Relaxed structures: NbCo5

In NbCo5, one Co atom in 30 (next to 10 Co and 2 Nb) was replaced by Ni or Ru. All runs used one cell of 36 atoms, in which the atoms and the lattice relaxed.

NbCo5 (C2/c), spin-polarized, relaxed in PBEsol:
{"group": "C2/c", "cell": {"a": 7.592, "b": 4.383, "c": 8.563, "beta": 107.21}, "sites": [["Co", "4e", 0, 0.0694, 0.25], ["Co", "8f", 0.0874, 0.25, 0.0124], ["Co", "8f", 0.1597, 0.4096, 0.75], ["Nb", "4d", 0.25, 0.25, 0.5]]}

NbCo5 (started in C2/c), spin-polarized, relaxed in r2SCAN (doubtful):
{"group": "R-3c", "cell": {"a": 4.425, "c": 25.024}, "sites": [["Co", "12c", 0, 0, 0.1603], ["Co", "18e", 0, 0.3135, 0.25], ["Nb", "6b", 0, 0, 0]]}

Ni substituting for Co (next to 10 Co and 2 Nb) in NbCo5 (C2/c), 1 in 30, spin-polarized, relaxed in PBEsol:
36
Lattice="6.5767 -3.8005 -0.0012 6.5729 3.7941 -0.0006 -2.1934 1.2675 8.1807" pbc="T T T"
Nb 0.002 0 0.004
Nb 8.774 -0.005 -0.001
Co 6.581 -1.262 0.1
Co 4.383 2.523 0.102
Co 8.758 2.528 0.096
Co 5.785 -2.535 2.043
Co 3.681 -1.323 2.043
Co 8.066 -1.325 2.046
Co 5.869 0.05 2.043
Co 10.259 0.044 2.043
Co 1.496 0.05 2.047
Co 3.592 1.264 2.047
Co 7.974 1.258 2.042
Co 5.877 2.476 2.044
Co 0.002 0.006 3.993
Co 4.375 -0.003 3.989
Co 8.77 -0.01 3.986
Nb 6.574 -1.269 4.088
Nb 4.386 2.533 4.094
Nb 8.762 2.519 4.086
Co 4.38 -2.529 4.18
Co 6.568 1.248 4.172
Co 2.195 1.265 4.192
Co 5.082 -1.214 6.135
Co 2.989 -0.002 6.133
Co 7.364 -0.004 6.132
Co 0.692 1.231 6.135
Co 5.078 1.205 6.136
Co 9.468 1.211 6.136
Co 2.891 2.583 6.135
Ni 7.269 2.59 6.133
Co 5.161 3.81 6.135
Co 2.207 -1.268 8.097
Co 6.574 -1.262 8.084
Co 4.378 2.526 8.083
Nb 2.184 1.263 8.177

Ni substituting for Co (next to 10 Co and 2 Nb) in NbCo5 (C2/c), 1 in 30, spin-polarized, relaxed in r2SCAN (doubtful):
36
Lattice="6.6424 -3.8444 0.0075 6.6345 3.8307 0.0166 -2.1991 1.2913 8.3267" pbc="T T T"
Nb 0.011 -0.007 0.012
Nb 4.431 0.008 0.008
Co 2.234 -1.293 0.139
Co 6.641 -1.288 0.174
Co 4.426 2.549 0.169
Co 5.825 -2.575 2.102
Co 3.742 -1.353 2.089
Co 8.163 -1.362 2.094
Co 1.524 0.069 2.095
Co 5.953 0.067 2.083
Co 10.375 0.069 2.095
Co 3.597 1.277 2.091
Co 8.034 1.274 2.091
Co 5.941 2.471 2.097
Co 4.425 0.002 4.007
Co 8.861 -0.014 4.017
Co 6.651 3.817 4.052
Nb 6.64 -1.287 4.171
Nb 8.857 2.536 4.202
Nb 4.422 2.563 4.17
Co 2.216 1.276 4.336
Co 6.631 1.265 4.321
Co 11.067 1.268 4.336
Co 7.466 0.014 6.246
Co 5.13 1.204 6.246
Co 5.128 -1.2 6.256
Co 3.049 0.004 6.26
Co 0.692 1.238 6.256
Co 9.55 1.217 6.282
Ni 7.336 2.646 6.265
Co 2.907 2.657 6.253
Co 5.242 3.863 6.256
Co 2.25 -1.267 8.19
Co 6.656 -1.273 8.189
Co 4.447 2.56 8.173
Nb 6.661 1.278 8.324

Ru substituting for Co (next to 10 Co and 2 Nb) in NbCo5 (C2/c), 1 in 30, spin-polarized, relaxed in PBEsol:
36
Lattice="6.5919 -3.8104 -0.0045 6.5882 3.8039 -0.0079 -2.205 1.2665 8.2023" pbc="T T T"
Nb 6.59 -3.81 -0.004
Nb 8.771 -0.025 0.038
Co 2.192 -1.256 0.114
Co 6.584 -1.279 0.091
Co 4.388 2.534 0.084
Co 5.8 -2.544 2.047
Co 3.702 -1.323 2.039
Co 5.89 0.043 2.033
Co 1.489 0.058 2.048
Co 3.601 1.265 2.044
Co 7.988 1.266 2.043
Co 5.88 2.478 2.036
Co 8.082 -1.334 2.059
Co 10.283 0.041 2.053
Co -0.012 0.007 3.982
Co 4.398 0.001 3.993
Co 8.788 -0.004 4.008
Nb 2.219 -1.265 4.061
Nb 6.583 -1.27 4.095
Nb 4.4 2.53 4.103
Co 4.394 -2.541 4.19
Co 6.584 1.247 4.154
Co 2.193 1.267 4.204
Co 5.086 -1.218 6.146
Co 2.994 0.002 6.15
Co 7.372 -0.019 6.146
Co 0.688 1.249 6.149
Co 5.079 1.205 6.144
Co 9.495 1.207 6.139
Co 2.891 2.59 6.146
Ru 7.288 2.574 6.144
Co 5.15 3.826 6.143
Co 2.204 -1.282 8.139
Co 6.58 -1.278 8.1
Co 4.387 2.532 8.09
Nb 2.186 1.258 8.187

Ru substituting for Co (next to 10 Co and 2 Nb) in NbCo5 (C2/c), 1 in 30, spin-polarized, relaxed in r2SCAN (doubtful):
36
Lattice="6.6643 -3.877 0.0023 6.6386 3.8324 0.0037 -2.2176 1.2939 8.3512" pbc="T T T"
Nb 6.671 -3.866 0.016
Nb 8.895 -0.04 0.02
Co 2.209 -1.278 0.192
Co 6.66 -1.297 0.171
Co 4.438 2.54 0.153
Co 5.834 -2.59 2.091
Co 3.75 -1.386 2.083
Co 8.185 -1.398 2.106
Co 10.402 0.029 2.105
Co 1.532 0.074 2.094
Co 5.95 0.05 2.072
Co 8.035 1.239 2.093
Co 3.613 1.27 2.088
Co 5.959 2.461 2.083
Co -0.009 0.019 3.987
Co 4.424 -0.013 4.003
Co 8.882 -0.045 4.036
Nb 6.642 -1.297 4.169
Nb 4.444 2.543 4.196
Nb 8.862 2.518 4.168
Co 4.44 -2.581 4.321
Co 6.64 1.225 4.291
Co 2.204 1.268 4.356
Co 5.121 -1.204 6.266
Co 3.058 0.006 6.264
Co 7.482 -0.047 6.26
Co 5.118 1.189 6.266
Co 9.582 1.167 6.279
Co 0.667 1.287 6.271
Ru 7.341 2.625 6.268
Co 2.902 2.651 6.265
Co 5.194 3.896 6.259
Co 2.268 -1.3 8.239
Co 6.654 -1.295 8.209
Co 4.446 2.554 8.18
Nb 2.206 1.266 8.326
